Relaxed structures: Pb7S5SeTe

The amount of P in Pb7S5SeTe was varied, by putting it in place of one S atom (site 5 of 5) in cells of 28 and 14 atoms. In each cell the atoms and the lattice relaxed.

P substituting for S (site 5 of 5) in Pb7S5SeTe (Imm2), 10% P, relaxed in r2SCAN:
28
Lattice="4.2801 -6.049 0 4.2785 6.0479 0 2.1401 -3.0245 15.309" pbc="T T T"
S 4.28 -3.025 0.034
S 4.279 3.024 0.039
Pb 0.041 0 0.084
Pb 4.238 -0.001 0.084
Pb 6.42 -3.106 1.954
Pb 2.139 -2.944 1.954
P 2.14 0 2.185
S 6.419 -0.001 2.205
Pb 4.316 -6.05 4.113
Pb 4.243 0 4.113
Se 4.28 -3.025 4.306
Se 4.279 3.024 4.302
Pb 6.417 -3.011 6.35
Pb 6.421 3.009 6.35
S 2.14 0 6.636
S 6.419 -0.001 6.711
Pb 4.279 -6.048 8.552
Pb 4.281 -0.002 8.552
Te 4.28 -3.025 8.856
Te 8.559 -3.025 8.875
S 6.42 -6.049 11.128
S 6.419 -0.001 11.107
Pb 6.423 -3.027 11.279
Pb 6.415 3.025 11.279
Pb 4.279 0.021 13.049
Pb 8.559 -0.023 13.049
S 8.559 -3.025 13.248
S 4.28 -3.025 13.315

P substituting for S (site 5 of 5) in Pb7S5SeTe (Imm2), 10% P, relaxed in PBEsol:
28
Lattice="4.2117 -6.013 0 4.2075 6.0101 0 2.1058 -3.0065 14.9421" pbc="T T T"
Pb 4.234 -6.015 0.14
Pb 4.188 0 0.14
Pb 6.316 -3.093 1.935
Pb 2.106 -2.922 1.935
S 6.314 -0.002 2.149
P 2.105 -0.001 2.155
Se 4.211 -3.007 4.146
Se 4.209 3.004 4.142
Pb 4.252 -6.013 4.152
Pb 4.169 -0.001 4.152
Pb 6.315 -2.991 6.235
Pb 6.314 2.986 6.235
S 2.105 -0.001 6.404
S 6.314 -0.002 6.472
Pb 4.221 -0.002 8.444
Pb 8.408 -0.002 8.444
Te 4.211 -3.007 8.617
Te 8.42 -3.009 8.623
S 6.314 -0.002 10.722
S 6.316 -6.014 10.754
Pb 2.104 -3.004 10.993
Pb 6.317 -3.011 10.993
Pb 4.207 0.013 12.755
Pb 8.422 -0.018 12.755
S 8.42 -3.009 12.939
S 4.211 -3.007 12.968
S 6.316 -6.014 14.888
S 6.314 -0.002 14.901

P substituting for S (site 5 of 5) in Pb7S5SeTe (Imm2), 20% P, relaxed in r2SCAN:
14
Lattice="-4.2449 0 0 0 -6.0266 0 -2.1224 -3.0133 15.4047" pbc="T T T"
Pb -4.245 -6.027 0.146
S -4.245 -3.013 0.06
Pb -2.122 -3.013 1.976
P -2.122 -6.027 2.18
Pb -4.245 -6.027 4.092
Se -4.245 -3.013 4.324
Pb -2.122 -3.013 6.403
S -2.122 -6.027 6.716
Pb -4.245 -6.027 8.587
Te -4.245 -3.013 8.911
S -2.122 -6.027 11.202
Pb -2.122 -3.013 11.366
Pb -4.245 -6.027 13.13
S -4.245 -3.013 13.334

P substituting for S (site 5 of 5) in Pb7S5SeTe (Imm2), 20% P, relaxed in PBEsol:
14
Lattice="-4.2027 0 0 0 -5.9608 0 -2.1014 -2.9804 15.0592" pbc="T T T"
Pb -4.203 -5.961 0.179
Pb -2.101 -2.98 1.936
P -2.101 -5.961 2.157
Pb -4.203 -5.961 4.091
Se -4.203 -2.98 4.186
Pb -2.101 -2.98 6.271
S -2.101 -5.961 6.534
Pb -4.203 -5.961 8.461
Te -4.203 -2.98 8.7
S -2.101 -5.961 10.853
Pb -2.101 -2.98 11.114
Pb -4.203 -5.961 12.841
S -4.203 -2.98 13.049
S -2.101 -5.961 15.043
